Relaxed structures: MgCd3S4

In MgCd3S4, every S atom was replaced by O or Se. Each began in the structure of MgCd3S4, and the atoms and the lattice relaxed within its symmetry.

MgCd3S4 (P-43m), relaxed in LDA (GPAW):
{"group": "P-43m", "cell": {"a": 5.71}, "sites": [["Cd", "3c", 0, 0.5, 0.5], ["Mg", "1a", 0, 0, 0], ["S", "4e", 0.2451, 0.2451, 0.2451]]}

MgCd3O4 (P-43m), relaxed in r2SCAN (VASP):
{"group": "P-43m", "cell": {"a": 4.952}, "sites": [["Cd", "3c", 0, 0.5, 0.5], ["Mg", "1a", 0, 0, 0], ["O", "4e", 0.2306, 0.2306, 0.2306]]}

MgCd3O4 (P-43m), relaxed in LDA (GPAW):
{"group": "P-43m", "cell": {"a": 4.86}, "sites": [["Cd", "3c", 0, 0.5, 0.5], ["Mg", "1a", 0, 0, 0], ["O", "4e", 0.2327, 0.2327, 0.2327]]}

MgCd3Se4 (P-43m), held on the lattice of MgCd3S4, relaxed in LDA (GPAW):
{"group": "P-43m", "cell": {"a": 5.71}, "sites": [["Cd", "3c", 0, 0.5, 0.5], ["Mg", "1a", 0, 0, 0], ["Se", "4e", 0.2443, 0.2443, 0.2443]]}
